Relaxed structures: SrCuO2

Shear strain was applied to SrCuO2 between [001] and [100]. The strain is the decrease of the right angle between them, in hundredths of a radian. Only the atoms relaxed in the strained cells.

SrCuO2 (Cmcm), +1.12% shear strain between [001] and [100], relaxed in r2SCAN (VASP):
{"group": "C2/c", "cell": {"a": 3.598, "b": 16.202, "c": 3.93, "beta": 90.64}, "sites": [["Cu", "4e", 0, 0.4381, 0.75], ["O", "4e", 0, 0.321, 0.75], ["O", "4e", 0, 0.4451, 0.25], ["Sr", "4e", 0, 0.1674, 0.75]]}

SrCuO2 (Cmcm), +1.12% shear strain between [001] and [100], relaxed in PBEsol (VASP):
{"group": "C2/c", "cell": {"a": 3.581, "b": 16.085, "c": 3.915, "beta": 90.64}, "sites": [["Cu", "4e", 0, 0.4378, 0.75], ["O", "4e", 0, 0.3204, 0.75], ["O", "4e", 0, 0.445, 0.25], ["Sr", "4e", 0, 0.1675, 0.75]]}

SrCuO2 (Cmcm), +2.25% shear strain between [001] and [100], relaxed in r2SCAN (VASP):
{"group": "C2/c", "cell": {"a": 3.599, "b": 16.202, "c": 3.93, "beta": 91.29}, "sites": [["Cu", "4e", 0, 0.4381, 0.75], ["O", "4e", 0, 0.321, 0.75], ["O", "4e", 0, 0.4451, 0.25], ["Sr", "4e", 0, 0.1674, 0.75]]}

SrCuO2 (Cmcm), +2.25% shear strain between [001] and [100], relaxed in PBEsol (VASP):
{"group": "C2/c", "cell": {"a": 3.581, "b": 16.085, "c": 3.915, "beta": 91.29}, "sites": [["Cu", "4e", 0, 0.4378, 0.75], ["O", "4e", 0, 0.3204, 0.75], ["O", "4e", 0, 0.445, 0.25], ["Sr", "4e", 0, 0.1675, 0.75]]}

SrCuO2 (Cmcm), +3.38% shear strain between [001] and [100], relaxed in r2SCAN (VASP):
{"group": "C2/c", "cell": {"a": 3.599, "b": 16.202, "c": 3.93, "beta": 91.94}, "sites": [["Cu", "4e", 0, 0.4381, 0.75], ["O", "4e", 0, 0.321, 0.75], ["O", "4e", 0, 0.4451, 0.25], ["Sr", "4e", 0, 0.1674, 0.75]]}

SrCuO2 (Cmcm), +3.38% shear strain between [001] and [100], relaxed in PBEsol (VASP):
{"group": "C2/c", "cell": {"a": 3.582, "b": 16.085, "c": 3.915, "beta": 91.94}, "sites": [["Cu", "4e", 0, 0.4378, 0.75], ["O", "4e", 0, 0.3204, 0.75], ["O", "4e", 0, 0.445, 0.25], ["Sr", "4e", 0, 0.1675, 0.75]]}
